Relaxed structures from a DFT study of La on Ge's site in GeO2 (P3121)

They can include metastable forms and reference structures, such as a clean host or a free molecule. Learned potentials proposed many of the starting structures, and made any amorphous part.

A periodic cell (Ge23LaO48, charge -1), relaxed in r2SCAN:
72
Lattice="-4.9875 -8.6387 0 -9.9751 0 0 0 0 -11.3487" pbc="T T T"
Ge -10.93 -2.245 -11.157
O -6.523 -0.133 -11.225
O -4.348 -4.375 -10.999
O -9.258 -4.851 -10.732
O -1.468 -0.609 -10.747
O -6.27 -2.642 -10.074
O -8.569 -7.423 -10.032
O -4.19 -6.992 -10.045
O -11.433 -3.443 -9.948
Ge -5.346 -4.063 -9.567
La -7.993 -0.168 -9.484
Ge -2.524 -0.053 -9.459
Ge -10.353 -4.719 -9.346
O -6.405 -5.378 -9.02
O -11.273 -6.157 -8.889
O -9.392 -1.847 -8.887
O -3.605 -1.329 -8.948
O -6.549 -8.122 -8.102
O -4.351 -3.852 -8.117
O -9.431 -4.404 -7.852
Ge -6.032 -6.489 -7.689
O -6.559 -0.028 -7.659
Ge -8.89 -2.75 -7.499
Ge -3.645 -2.357 -7.526
Ge -11.011 -7.05 -7.339
O -4.361 -6.772 -7.17
O -7.131 -2.712 -7.186
O -9.293 -7.083 -6.945
O -2.037 -2.713 -6.913
O -6.852 -5.896 -6.227
O -4.573 -1.612 -6.235
O -11.844 -6.114 -6.068
O -9.463 -1.975 -6.006
Ge -6.306 -1.782 -5.918
Ge -8.491 -6.196 -5.659
Ge -3.586 -6.202 -5.679
Ge -11.148 -2.034 -5.529
O -4.153 -4.59 -5.256
O -1.665 -0.383 -5.175
O -6.954 -0.33 -5.17
O -9.235 -4.694 -5.122
O -6.312 -2.863 -4.467
O -13.932 -7.275 -4.31
O -8.619 -7.205 -4.211
O -11.322 -3.073 -4.115
Ge -5.223 -4.115 -3.92
Ge -7.614 -8.564 -3.764
Ge -12.898 -8.599 -3.75
Ge -10.211 -4.383 -3.677
O -6.282 -5.442 -3.407
O -3.578 -1.317 -3.303
O -11.265 -5.678 -3.166
O -8.934 -1.263 -3.133
O -4.174 -3.856 -2.512
O -11.795 -8.249 -2.432
O -6.603 -8.128 -2.393
O -9.107 -3.991 -2.351
Ge -6.05 -6.498 -2.021
Ge -8.503 -2.415 -1.853
Ge -3.364 -2.409 -1.928
Ge -11.172 -6.757 -1.75
O -4.369 -6.649 -1.554
O -6.771 -2.563 -1.558
O -9.462 -6.994 -1.378
O -1.726 -2.716 -1.355
O -6.934 -5.892 -0.609
O -4.192 -1.655 -0.568
O -11.973 -5.921 -0.413
O -9.237 -1.948 -0.298
Ge -5.918 -1.706 -0.238
Ge -8.542 -6.314 -0.04
Ge -3.737 -5.998 -0.024

A periodic cell (Ge23LaO48, charge +1), relaxed in r2SCAN:
72
Lattice="-4.9875 -8.6387 0 -9.9751 0 0 0 0 -11.3487" pbc="T T T"
Ge -11.101 -1.977 -11.312
O -4.177 -4.057 -11.156
Ge -6.259 -2.245 -11.139
O -9.093 -4.706 -10.838
O -1.46 -0.401 -10.55
O -7.412 -1.111 -10.189
O -4.113 -6.235 -10.082
O -8.752 -7.382 -9.982
O -11.153 -3.067 -9.93
O -6.154 -3.266 -9.752
Ge -4.969 -4.599 -9.54
O -8.384 -1.947 -9.465
Ge -10.148 -4.432 -9.449
Ge -2.737 -0.011 -9.363
La -14.028 -8.275 -9.01
O -11.166 -5.77 -8.993
O -3.764 -1.36 -8.944
O -6.344 -5.567 -8.833
O -3.997 -4.118 -8.121
O -6.615 -8.197 -8.028
O -9.146 -4.103 -8.013
O -12.086 -8.185 -7.949
Ge -8.303 -2.614 -7.688
Ge -3.544 -2.509 -7.604
Ge -11.136 -6.803 -7.547
Ge -6.253 -6.546 -7.406
O -1.834 -2.602 -7.193
O -9.453 -7.059 -7.026
O -4.53 -6.858 -7.021
O -6.741 -2.74 -6.973
O -9.37 -1.506 -6.729
O -11.893 -5.918 -6.185
O -4.293 -1.8 -6.161
O -7.023 -6.009 -5.964
Ge -10.945 -1.831 -5.876
Ge -8.717 -6.342 -5.585
Ge -13.528 -6.23 -5.649
Ge -5.954 -1.917 -5.606
O -1.685 -0.334 -5.25
O -9.253 -4.716 -5.201
O -6.572 -0.333 -5.16
O -4.255 -4.702 -5.141
O -11.091 -2.814 -4.411
O -13.729 -7.386 -4.335
O -8.804 -7.42 -4.204
O -6.224 -2.924 -4.184
Ge -10.281 -4.264 -3.854
Ge -12.613 -8.631 -3.774
Ge -2.694 -0.093 -3.795
Ge -5.258 -4.319 -3.742
O -11.31 -5.622 -3.387
O -8.601 -1.398 -3.358
O -6.367 -5.6 -3.274
O -3.792 -1.351 -3.241
O -6.635 -8.316 -2.417
O -9.38 -3.935 -2.374
O -11.713 -8.201 -2.319
O -4.245 -3.928 -2.34
Ge -6.069 -6.722 -1.947
Ge -11.03 -6.617 -1.944
Ge -8.627 -2.416 -1.918
Ge -3.846 -2.299 -1.738
O -4.347 -6.734 -1.538
O -9.375 -6.893 -1.421
O -2.168 -2.504 -1.25
O -7.061 -2.85 -1.242
O -11.841 -5.826 -0.579
O -9.532 -1.593 -0.646
O -6.822 -6.147 -0.451
O -4.839 -1.453 -0.513
Ge -3.598 -5.634 -0.367
Ge -8.519 -6.281 -0.004

A periodic cell (Ge23LaO48, charge +1, atomic moments summing to 1.7 μB), relaxed in r2SCAN:
72
Lattice="-4.9875 -8.6387 0 -9.9751 0 0 0 0 -11.3487" pbc="T T T"
Ge -11.097 -2.053 -11.312
O -4.248 -3.883 -11.223
Ge -6.136 -1.732 -11.145
O -9.162 -4.642 -10.789
O -1.498 -0.418 -10.706
O -6.924 -0.232 -10.602
O -4.331 -6.041 -10.135
O -8.728 -7.302 -9.964
O -11.198 -3.037 -9.845
O -6.155 -2.854 -9.776
La -13.906 -8.286 -9.557
Ge -5.092 -4.348 -9.592
Ge -7.679 -8.6 -9.458
Ge -10.2 -4.421 -9.375
O -11.2 -5.834 -9.06
O -8.504 -1.982 -9.024
O -3.718 -1.249 -8.901
O -6.458 -5.248 -8.791
O -6.432 -8.088 -8.29
O -11.914 -8.352 -8.176
O -4.019 -3.993 -8.214
O -9.323 -4.266 -7.836
Ge -11.035 -6.887 -7.653
Ge -6.165 -6.467 -7.575
Ge -3.539 -2.434 -7.593
Ge -8.468 -2.785 -7.411
O -4.434 -6.831 -7.243
O -9.39 -7.146 -7.057
O -1.857 -2.611 -7.105
O -6.841 -2.956 -6.829
O -11.858 -6.162 -6.253
O -9.36 -1.71 -6.305
O -4.368 -1.802 -6.165
O -6.95 -6.177 -6.053
Ge -13.535 -6.313 -5.768
Ge -11.011 -1.956 -5.691
Ge -8.642 -6.426 -5.611
Ge -6 -2.04 -5.569
O -4.207 -4.769 -5.208
O -6.656 -0.453 -5.175
O -1.743 -0.436 -5.158
O -9.144 -4.805 -5.125
O -13.772 -7.424 -4.417
O -11.14 -2.994 -4.278
O -8.829 -7.488 -4.217
O -6.136 -3.004 -4.098
Ge -5.178 -4.436 -3.767
Ge -10.15 -4.341 -3.752
Ge -7.7 -0.038 -3.807
Ge -2.781 -0.184 -3.739
O -11.249 -5.654 -3.353
O -6.319 -5.706 -3.348
O -8.698 -1.396 -3.294
O -3.778 -1.533 -3.229
O -6.767 -8.368 -2.339
O -11.809 -8.216 -2.343
O -4.172 -4.102 -2.318
O -9.2 -3.951 -2.304
Ge -6.172 -6.768 -1.95
Ge -11.158 -6.642 -1.895
Ge -8.539 -2.382 -1.834
Ge -3.772 -2.442 -1.685
O -4.474 -6.816 -1.444
O -9.509 -6.895 -1.349
O -2.055 -2.667 -1.294
O -6.915 -2.531 -1.195
O -12.02 -5.795 -0.599
O -6.941 -6.038 -0.531
Ge -3.774 -5.504 -0.455
O -9.456 -1.655 -0.486
O -4.556 -1.342 -0.527
Ge -8.61 -6.211 -0.004

A periodic cell (Ge23LaO48, charge +3), relaxed in r2SCAN:
72
Lattice="-4.9875 -8.6387 0 -9.9751 0 0 0 0 -11.3487" pbc="T T T"
Ge -8.763 -6.338 -11.334
O -1.633 -0.371 -11.07
O -6.592 -0.229 -11.082
O -9.392 -4.785 -10.844
O -4.148 -4.526 -10.796
O -6.138 -2.66 -10.052
O -8.794 -7.506 -9.958
O -11.127 -2.794 -9.871
Ge -7.437 -8.622 -9.576
Ge -5.272 -4.117 -9.51
Ge -10.237 -4.234 -9.408
La -5.763 -0.347 -9.05
O -6.365 -5.409 -9.037
O -11.363 -5.515 -8.897
O -3.491 -1.266 -8.877
O -8.31 -0.985 -8.852
O -13.486 -8.296 -8.435
O -6.413 -8.132 -8.26
O -9.033 -3.828 -8.17
O -4.256 -3.826 -8.091
Ge -6.121 -6.497 -7.66
O -12.3 -7.979 -7.51
Ge -3.404 -2.423 -7.501
Ge -8.474 -2.3 -7.519
Ge -11.443 -6.325 -7.347
O -9.827 -7.04 -7.101
O -4.478 -6.473 -7.08
O -6.742 -2.392 -7.137
O -1.757 -2.758 -7.042
O -7.137 -6.101 -6.29
O -4.335 -1.586 -6.231
O -9.306 -1.68 -6.119
O -12.111 -5.592 -5.936
Ge -8.775 -6.421 -5.774
Ge -10.96 -2.027 -5.605
Ge -5.962 -1.899 -5.591
Ge -3.778 -6.126 -5.511
O -9.404 -4.848 -5.305
O -1.707 -0.459 -5.273
O -6.628 -0.344 -5.118
O -4.413 -4.599 -4.949
O -8.883 -7.502 -4.389
O -13.897 -7.405 -4.32
O -11.242 -3.062 -4.216
O -6.344 -2.91 -4.189
Ge -2.8 -0.153 -3.932
Ge -10.313 -4.514 -3.826
Ge -7.827 -0.084 -3.847
Ge -5.479 -4.319 -3.601
O -3.728 -1.601 -3.467
O -11.35 -5.849 -3.356
O -8.857 -1.454 -3.428
O -6.554 -5.63 -3.208
O -6.882 -8.402 -2.456
O -9.221 -4.155 -2.476
O -11.906 -8.41 -2.36
O -4.249 -4.099 -2.193
Ge -8.613 -2.561 -2.073
Ge -11.229 -6.857 -1.899
Ge -6.362 -6.827 -1.903
Ge -3.503 -2.406 -1.926
O -6.921 -2.822 -1.557
O -4.647 -6.856 -1.448
O -1.9 -2.808 -1.36
O -9.583 -7.088 -1.343
Ge -3.803 -5.452 -0.857
O -12.105 -5.892 -0.689
O -4.429 -1.655 -0.661
O -9.3 -1.859 -0.601
O -7.085 -6.155 -0.447
Ge -6.173 -1.794 -0.348
Ge -10.961 -1.978 -0.085

A periodic cell (Ge23LaO48, atomic moments summing to 0.9 μB), relaxed in r2SCAN:
72
Lattice="-4.9875 -8.6387 0 -9.9751 0 0 0 0 -11.3487" pbc="T T T"
Ge -8.536 -6.248 -11.345
Ge -11.019 -2.137 -11.259
O -6.643 -0.213 -11.191
O -4.338 -4.45 -10.992
O -9.154 -4.72 -10.73
O -1.494 -0.515 -10.734
O -8.646 -7.366 -9.991
O -13.921 -7.042 -10.048
O -11.429 -3.33 -10.014
O -6.255 -2.703 -10.034
Ge -5.316 -4.131 -9.552
La -8.109 -0.383 -9.473
Ge -2.603 -0.013 -9.453
Ge -10.287 -4.537 -9.382
O -11.252 -5.959 -9.003
O -6.355 -5.46 -9.016
O -3.679 -1.313 -8.98
O -9.392 -2.072 -8.804
O -6.584 -8.158 -8.093
O -4.311 -3.883 -8.117
O -11.657 -8.443 -7.856
O -9.423 -4.429 -7.805
Ge -6.071 -6.535 -7.631
Ge -3.645 -2.356 -7.564
Ge -11.036 -6.87 -7.488
Ge -8.855 -2.831 -7.301
O -4.4 -6.831 -7.14
O -7.1 -2.69 -7.1
O -9.356 -7.072 -6.971
O -2.006 -2.621 -6.98
O -11.854 -6.012 -6.157
O -6.909 -5.896 -6.211
O -4.563 -1.643 -6.243
O -9.484 -1.88 -5.957
Ge -6.23 -1.913 -5.756
Ge -13.542 -6.201 -5.708
Ge -8.564 -6.188 -5.675
Ge -1.223 -1.936 -5.552
O -4.198 -4.619 -5.253
O -9.195 -4.611 -5.164
O -6.866 -0.373 -5.198
O -1.743 -0.306 -5.176
O -13.816 -7.262 -4.313
O -6.307 -2.954 -4.331
O -8.713 -7.169 -4.21
O -11.37 -3.019 -4.17
Ge -5.213 -4.244 -3.854
Ge -12.79 -8.586 -3.764
Ge -7.713 -8.533 -3.761
Ge -10.217 -4.29 -3.744
O -6.269 -5.562 -3.354
O -11.223 -5.649 -3.297
O -3.702 -1.295 -3.348
O -8.857 -1.218 -3.139
O -4.157 -3.903 -2.475
O -11.679 -8.224 -2.443
O -6.701 -8.193 -2.36
O -9.174 -3.926 -2.365
Ge -3.443 -2.378 -1.979
Ge -11.095 -6.668 -1.858
Ge -6.061 -6.605 -1.95
Ge -8.523 -2.377 -1.847
O -4.372 -6.777 -1.51
O -6.81 -2.608 -1.507
O -9.423 -6.917 -1.365
O -1.782 -2.62 -1.443
O -4.236 -1.648 -0.577
O -6.886 -5.952 -0.528
O -11.925 -5.844 -0.535
O -9.299 -1.871 -0.318
Ge -5.943 -1.774 -0.196
Ge -3.645 -6.024 -0.075

A periodic cell (Ge23LaO48, charge +2, atomic moments summing to 0.9 μB), relaxed in r2SCAN:
72
Lattice="-4.9875 -8.6387 0 -9.9751 0 0 0 0 -11.3487" pbc="T T T"
Ge -8.577 -6.298 -11.324
Ge -11.072 -1.967 -11.312
O -4.552 -3.962 -11.162
Ge -5.955 -2.563 -11.121
O -9.083 -4.7 -10.81
O -1.486 -0.38 -10.581
O -3.902 -6.032 -10.214
O -8.805 -7.423 -9.961
O -7.333 -1.105 -10.036
O -11.119 -3.014 -9.897
O -6.239 -3.334 -9.562
Ge -4.996 -4.674 -9.451
Ge -10.13 -4.397 -9.425
Ge -2.799 -0.081 -9.388
La -14.179 -8.106 -9.316
O -8.322 -1.755 -9.308
O -6.14 -5.98 -8.951
O -11.16 -5.745 -9.029
O -3.763 -1.496 -9.016
O -12.103 -8.232 -8.161
O -4.02 -4.182 -8.053
O -6.696 -8.365 -8.005
O -9.087 -4.086 -8.02
Ge -11.152 -6.842 -7.645
Ge -8.305 -2.593 -7.581
Ge -3.544 -2.556 -7.589
Ge -6.292 -6.742 -7.366
O -9.49 -7.072 -7.054
O -1.847 -2.68 -7.143
O -4.558 -7.011 -7.012
O -6.766 -2.776 -6.834
O -9.384 -1.496 -6.678
O -11.947 -6.068 -6.255
O -4.29 -1.764 -6.192
O -7.09 -5.95 -6.072
Ge -10.965 -1.815 -5.876
Ge -13.563 -6.338 -5.655
Ge -8.783 -6.279 -5.633
Ge -5.912 -1.91 -5.535
O -1.689 -0.278 -5.316
O -9.26 -4.636 -5.236
O -4.222 -4.779 -5.128
O -6.553 -0.33 -5.109
O -11.064 -2.721 -4.359
O -13.764 -7.447 -4.307
O -8.801 -7.348 -4.235
O -6.058 -2.89 -4.077
Ge -2.695 -0.026 -3.869
Ge -10.242 -4.183 -3.845
Ge -12.595 -8.63 -3.716
Ge -5.187 -4.364 -3.718
O -11.253 -5.586 -3.482
O -6.385 -5.562 -3.261
O -8.478 -1.452 -3.27
O -3.76 -1.338 -3.341
O -6.674 -8.31 -2.449
O -11.778 -8.082 -2.258
O -4.146 -3.951 -2.285
O -9.373 -3.91 -2.33
Ge -11.083 -6.488 -1.966
Ge -6.139 -6.716 -1.949
Ge -8.551 -2.44 -1.817
Ge -3.774 -2.217 -1.823
O -4.418 -6.676 -1.532
O -9.467 -6.858 -1.382
O -2.142 -2.508 -1.241
O -7.033 -2.963 -1.1
O -11.924 -5.496 -0.75
Ge -3.691 -5.376 -0.575
O -9.467 -1.573 -0.564
O -4.801 -1.448 -0.572
O -6.88 -6.197 -0.433

A periodic cell (Ge23LaO48, charge +1), relaxed in r2SCAN:
72
Lattice="-4.9875 -8.6387 0 -9.9751 0 0 0 0 -11.3487" pbc="T T T"
Ge -8.474 -6.216 -11.336
Ge -11.135 -2.168 -11.332
O -4.329 -4.54 -11.038
Ge -5.899 -1.669 -11.005
O -8.883 -4.656 -10.662
O -1.445 -0.596 -10.524
O -11.397 -3.443 -10.172
O -6.657 -0.146 -10.167
O -8.734 -7.436 -10.055
O -13.848 -7.091 -10.067
O -6.174 -2.869 -9.769
Ge -5.219 -4.34 -9.535
Ge -2.745 -0.08 -9.435
O -11.067 -5.817 -9.25
Ge -10.034 -4.332 -9.344
La -9.144 -0.343 -9.068
O -6.357 -5.583 -9.011
O -3.793 -1.392 -8.946
O -9.335 -2.719 -8.704
O -6.586 -0.011 -8.696
O -6.584 -8.242 -8.147
O -4.169 -4.094 -8.119
Ge -10.997 -6.987 -7.974
Ge -6.203 -6.591 -7.576
O -9.245 -4.854 -7.58
Ge -3.665 -2.507 -7.558
O -9.504 -7.385 -7.106
O -4.538 -7.012 -7.112
Ge -8.843 -3.191 -6.984
O -2.005 -2.643 -6.991
O -7.114 -2.85 -6.914
O -11.919 -6.332 -6.576
O -7.081 -5.983 -6.211
O -4.566 -1.785 -6.24
O -9.555 -1.702 -6.234
Ge -8.846 -6.108 -5.992
Ge -13.514 -6.262 -5.833
Ge -6.201 -2.019 -5.651
Ge -1.254 -1.776 -5.633
O -4.135 -4.676 -5.297
O -6.858 -0.433 -5.273
O -1.953 -0.208 -5.304
O -9.169 -4.392 -5.243
O -13.666 -7.21 -4.357
O -8.928 -7.013 -4.421
O -6.223 -2.98 -4.184
O -11.233 -2.754 -4.169
Ge -7.925 -8.363 -3.893
Ge -12.649 -8.529 -3.79
Ge -5.093 -4.288 -3.83
Ge -10.097 -4.023 -3.723
O -6.164 -5.588 -3.352
O -11.118 -5.403 -3.372
O -3.93 -1.086 -3.325
O -8.717 -1.133 -3.113
O -11.542 -8.076 -2.504
O -6.838 -8.142 -2.513
O -4.145 -3.767 -2.433
O -9.073 -3.722 -2.308
Ge -6.033 -6.675 -1.976
Ge -11.002 -6.486 -1.981
Ge -3.656 -2.144 -1.938
Ge -8.473 -2.162 -1.701
O -4.345 -6.901 -1.536
O -1.948 -2.378 -1.521
O -9.35 -6.738 -1.426
O -6.817 -2.076 -1.119
O -11.907 -5.832 -0.628
O -6.792 -6.096 -0.485
O -4.3 -1.466 -0.394
O -9.411 -1.742 -0.249
Ge -3.594 -6.108 -0.122

A periodic cell (Ge23LaO48, atomic moments summing to 0.8 μB), relaxed in r2SCAN:
72
Lattice="-4.9875 -8.6387 0 -9.9751 0 0 0 0 -11.3487" pbc="T T T"
Ge -8.643 -6.172 -11.341
O -4.092 -3.768 -11.328
Ge -11.08 -2.051 -11.294
Ge -6.09 -1.694 -11.179
O -9.204 -4.605 -10.787
O -1.507 -0.4 -10.748
O -6.818 -0.163 -10.683
O -4.444 -5.906 -10.253
O -8.697 -7.255 -9.944
O -11.321 -3.085 -9.888
O -6.129 -2.862 -9.865
La -13.842 -8.262 -9.663
Ge -5.08 -4.287 -9.607
Ge -7.639 -8.562 -9.468
Ge -10.213 -4.351 -9.343
O -11.181 -5.79 -9.028
O -8.955 -1.626 -8.852
O -3.684 -1.19 -8.871
O -6.417 -5.159 -8.704
O -6.392 -8.036 -8.324
O -3.947 -3.948 -8.273
O -11.824 -8.348 -8.25
O -9.288 -4.165 -7.854
Ge -10.982 -6.895 -7.668
Ge -6.12 -6.441 -7.572
Ge -3.49 -2.406 -7.596
Ge -8.58 -2.577 -7.463
O -4.383 -6.815 -7.265
O -9.333 -7.14 -7.069
O -1.819 -2.586 -7.075
O -6.899 -2.8 -6.975
O -11.801 -6.222 -6.233
O -4.366 -1.843 -6.165
O -6.902 -6.247 -6.023
O -9.318 -1.828 -6.015
Ge -13.487 -6.355 -5.778
Ge -8.6 -6.478 -5.588
Ge -6.029 -2.073 -5.638
Ge -11.015 -2.013 -5.596
O -4.168 -4.814 -5.219
O -9.118 -4.873 -5.079
O -6.627 -0.489 -5.138
O -1.77 -0.506 -5.062
O -13.762 -7.465 -4.431
O -8.854 -7.562 -4.214
O -11.221 -3.121 -4.245
O -6.163 -3.094 -4.197
Ge -5.174 -4.486 -3.805
Ge -7.715 -0.093 -3.805
Ge -10.144 -4.401 -3.727
Ge -2.849 -0.274 -3.677
O -6.321 -5.749 -3.371
O -11.243 -5.716 -3.328
O -8.741 -1.413 -3.251
O -3.803 -1.655 -3.172
O -6.847 -8.387 -2.29
O -11.836 -8.267 -2.332
O -4.165 -4.196 -2.336
O -9.18 -3.985 -2.291
Ge -6.222 -6.792 -1.952
Ge -11.188 -6.7 -1.868
Ge -8.526 -2.413 -1.807
Ge -3.742 -2.538 -1.573
O -4.527 -6.854 -1.438
O -9.541 -6.914 -1.308
O -1.977 -2.624 -1.343
O -6.877 -2.521 -1.227
O -6.996 -5.981 -0.58
O -12.081 -5.849 -0.605
Ge -3.823 -5.44 -0.574
O -4.518 -1.291 -0.556
O -9.42 -1.686 -0.446

A periodic cell (Ge23LaO48, charge +3), relaxed in HSE06:
72
Lattice="-4.9875 -8.6387 0 -9.9751 0 0 0 0 -11.3487" pbc="T T T"
Ge -8.763 -6.375 -11.319
O -6.577 -0.317 -11.064
O -1.654 -0.439 -11.024
O -9.356 -4.85 -10.778
O -4.206 -4.599 -10.813
O -8.781 -7.556 -9.978
O -6.094 -2.711 -10.048
O -11.147 -2.874 -9.931
Ge -2.454 -0.009 -9.563
Ge -5.253 -4.16 -9.51
Ge -10.217 -4.236 -9.411
La -5.762 -0.381 -9.074
O -6.327 -5.418 -9.002
O -11.327 -5.478 -8.853
O -3.492 -1.257 -8.842
O -8.293 -0.982 -8.782
O -13.442 -8.3 -8.437
O -6.417 -8.117 -8.296
O -9.059 -3.748 -8.198
O -4.236 -3.821 -8.132
Ge -6.14 -6.519 -7.656
O -12.279 -7.964 -7.57
Ge -3.437 -2.433 -7.503
Ge -8.503 -2.285 -7.478
Ge -11.431 -6.324 -7.36
O -9.856 -7.039 -7.068
O -6.812 -2.447 -7.056
O -4.539 -6.514 -7.03
O -1.822 -2.724 -7.006
O -7.198 -6.139 -6.347
O -4.397 -1.647 -6.259
O -9.378 -1.671 -6.138
O -12.142 -5.64 -5.981
Ge -8.792 -6.438 -5.769
Ge -11.005 -2.001 -5.612
Ge -5.988 -1.915 -5.579
Ge -3.777 -6.158 -5.525
O -9.364 -4.869 -5.296
O -1.733 -0.463 -5.239
O -6.646 -0.387 -5.105
O -4.368 -4.657 -4.913
O -8.872 -7.52 -4.413
O -13.853 -7.421 -4.354
O -11.184 -3.047 -4.249
O -6.251 -2.916 -4.176
Ge -2.791 -0.125 -3.908
Ge -10.244 -4.455 -3.846
Ge -7.795 -0.056 -3.83
Ge -5.446 -4.336 -3.623
O -11.262 -5.77 -3.368
O -3.678 -1.566 -3.43
O -8.78 -1.416 -3.385
O -6.542 -5.583 -3.195
O -6.889 -8.318 -2.474
O -9.19 -4.078 -2.51
O -11.891 -8.287 -2.397
O -4.242 -4.082 -2.205
Ge -8.604 -2.515 -2.049
Ge -11.213 -6.764 -1.937
Ge -6.37 -6.773 -1.911
Ge -3.502 -2.397 -1.929
O -4.677 -6.792 -1.485
O -6.945 -2.781 -1.527
O -1.925 -2.78 -1.362
O -9.627 -7.046 -1.307
Ge -3.814 -5.428 -0.898
O -12.133 -5.838 -0.765
O -4.437 -1.715 -0.667
O -9.356 -1.866 -0.617
O -7.12 -6.178 -0.466
Ge -6.149 -1.852 -0.318
Ge -10.984 -2.006 -0.086

A periodic cell (Ge23LaO48, charge +2, net moment 1 μB), relaxed in HSE06:
72
Lattice="-4.9875 -8.6387 0 -9.9751 0 0 0 0 -11.3487" pbc="T T T"
O -4.476 -4.188 -11.326
Ge -10.967 -2.035 -11.305
O -9.072 -4.763 -10.754
O -1.366 -0.479 -10.549
O -8.697 -7.458 -10.074
O -4.008 -6.086 -10.012
O -11.146 -3.153 -9.977
O -6.01 -3.112 -9.839
O -7.737 -1.383 -9.764
Ge -5.013 -4.563 -9.461
Ge -10.183 -4.506 -9.439
Ge -2.693 -0.05 -9.448
La -14.129 -8.188 -9.017
O -11.177 -5.845 -9.044
O -8.652 -1.881 -8.972
O -3.654 -1.403 -9.013
O -6.349 -5.537 -8.832
O -6.656 -8.137 -8.106
O -3.994 -4.052 -8.143
O -12.161 -8.188 -8.035
O -9.277 -4.252 -7.939
Ge -11.223 -6.835 -7.592
Ge -3.573 -2.456 -7.617
Ge -6.341 -6.531 -7.423
Ge -8.531 -2.841 -7.329
O -1.932 -2.571 -7.066
O -9.59 -7.061 -6.985
O -4.654 -6.864 -6.987
O -6.897 -2.832 -6.868
O -9.453 -1.691 -6.401
O -12.009 -5.969 -6.272
O -4.452 -1.725 -6.306
O -7.182 -5.928 -6.085
Ge -3.617 -6.254 -5.662
Ge -1.107 -1.85 -5.726
Ge -8.845 -6.24 -5.649
Ge -6.031 -1.918 -5.631
O -1.679 -0.266 -5.279
O -4.284 -4.725 -5.202
O -9.328 -4.622 -5.212
O -6.662 -0.372 -5.161
O -13.719 -7.37 -4.332
O -11.184 -2.808 -4.278
O -8.784 -7.255 -4.243
O -6.123 -2.881 -4.189
Ge -7.65 -8.519 -3.883
Ge -12.623 -8.606 -3.762
Ge -5.156 -4.251 -3.779
Ge -10.246 -4.184 -3.792
O -11.234 -5.546 -3.361
O -3.633 -1.236 -3.413
O -6.221 -5.498 -3.221
O -8.546 -1.344 -3.216
O -6.651 -8.181 -2.492
O -4.03 -3.826 -2.507
O -11.713 -8.103 -2.364
O -9.263 -3.884 -2.391
Ge -11.043 -6.557 -1.957
Ge -3.495 -2.227 -2.015
Ge -6.069 -6.651 -1.942
Ge -8.485 -2.426 -1.857
O -9.431 -6.837 -1.395
O -4.399 -6.805 -1.43
O -6.911 -2.93 -1.303
O -1.922 -2.49 -1.339
O -4.536 -1.583 -0.739
O -11.903 -5.758 -0.632
O -6.868 -6.126 -0.484
O -9.341 -1.734 -0.496
Ge -3.618 -5.707 -0.349
Ge -5.655 -2.767 -0.142
Ge -8.533 -6.291 -0.015

A periodic cell (Ge23LaO48, charge +1), relaxed in HSE06:
72
Lattice="-4.9875 -8.6387 0 -9.9751 0 0 0 0 -11.3487" pbc="T T T"
Ge -11.111 -1.991 -11.296
O -4.189 -4.137 -11.164
Ge -6.271 -2.25 -11.142
O -9.111 -4.773 -10.821
O -1.445 -0.446 -10.51
O -7.403 -1.129 -10.153
O -8.712 -7.413 -10.02
O -4.075 -6.265 -10.046
O -11.123 -3.104 -9.961
O -6.122 -3.272 -9.79
Ge -4.951 -4.59 -9.548
Ge -10.14 -4.447 -9.458
O -8.355 -1.931 -9.444
Ge -2.71 -0.002 -9.368
La -14.009 -8.281 -8.968
O -11.141 -5.751 -8.958
O -3.721 -1.323 -8.918
O -6.29 -5.545 -8.823
O -3.994 -4.061 -8.164
O -6.616 -8.139 -8.056
O -9.144 -4.083 -8.052
O -12.089 -8.134 -7.93
Ge -8.327 -2.619 -7.693
Ge -3.549 -2.485 -7.615
Ge -11.158 -6.768 -7.529
Ge -6.246 -6.521 -7.426
O -1.873 -2.581 -7.17
O -9.508 -7.04 -6.991
O -4.56 -6.849 -6.985
O -6.803 -2.722 -6.958
O -9.409 -1.544 -6.756
O -11.944 -5.911 -6.198
O -4.348 -1.826 -6.205
O -7.059 -6.017 -6.028
Ge -10.955 -1.859 -5.878
Ge -8.713 -6.356 -5.602
Ge -13.541 -6.242 -5.634
Ge -5.974 -1.932 -5.626
O -9.232 -4.764 -5.173
O -1.672 -0.391 -5.229
O -4.249 -4.744 -5.099
O -6.578 -0.384 -5.134
O -11.034 -2.862 -4.458
O -13.69 -7.413 -4.359
O -8.743 -7.432 -4.247
O -6.197 -2.945 -4.233
Ge -10.239 -4.274 -3.856
Ge -2.656 -0.076 -3.799
Ge -7.615 -0.002 -3.777
Ge -5.24 -4.298 -3.74
O -11.261 -5.594 -3.358
O -6.322 -5.564 -3.25
O -8.576 -1.371 -3.313
O -3.737 -1.301 -3.205
O -6.602 -8.257 -2.468
O -11.716 -8.158 -2.359
O -9.362 -3.892 -2.405
O -4.264 -3.847 -2.369
Ge -6.07 -6.69 -1.95
Ge -11.048 -6.606 -1.949
Ge -8.646 -2.396 -1.908
Ge -3.847 -2.264 -1.744
O -4.381 -6.712 -1.505
O -9.423 -6.886 -1.405
O -7.12 -2.817 -1.199
O -2.217 -2.467 -1.187
O -9.575 -1.624 -0.654
O -11.878 -5.869 -0.596
O -6.877 -6.175 -0.492
O -4.868 -1.49 -0.526
Ge -3.6 -5.697 -0.319
Ge -8.54 -6.311 -0.02
